HfTiMo2C4 (C2/m)

The starting structure is that of TiVC2 (R-3m), with V replaced by Mo and half of the Ti replaced by Hf in one ordered arrangement.

How was it computed?
Structure relaxed by PBE in a DFT program. Relaxed separately: the machine-learned potential PET-OMAD-S.

Computing times, on virtual CPUs of a shared Intel Xeon (Granite Rapids) server
Method | k-points | One run
PBE | 12×12×7 | 72 s on 4 CPUs
r2SCAN | 12×12×7 | 1.9 min on 2 CPUs
PET-OMAD-S | n/a | under 1 s on 1 CPU
One run is the wall time to compute the 8-atom cell from scratch, at fixed geometry with those k-points, plus any analysis of its bands, orbitals and charges, which differs between methods.

The density of states is a broadened average over interpolated bands, and can be 20% or more from the value at the Fermi level itself. The formation energy's elemental references include diamond-cubic C.

Where are the atoms?
The crystal is monoclinic, C2/m (No. 12), with a = 10.407 Å, b = 3.102 Å, c = 5.444 Å, β = 99.6°. Its sites are C 4i (0.8773, 0, 0.118), 4i (0.6316, 0, 0.368); Ti 2b (0, 1/2, 0); Mo 4i (0.2487, 0, 0.231); Hf 2c (0, 0, 1/2).

What does the calculation predict?
Property | PBE | PET-OMAD-S
Formation energy (eV/atom) | −0.493 | −0.519
Volume per atom (Å³) | 10.83 | 10.57
Bulk modulus (GPa) | 282 | 273
Density of states at E_F (states/eV per atom) | 0.34 | n/a
Shear modulus (GPa) | 188 | 175
Debye temperature from elasticity (K) | 683 | 657
Highest phonon at Γ (cm⁻¹) | 712 | 748

It has no band gap in PBE.

What is known of its stability?
At 0 K, PBE finds no imaginary vibration at the zone centre.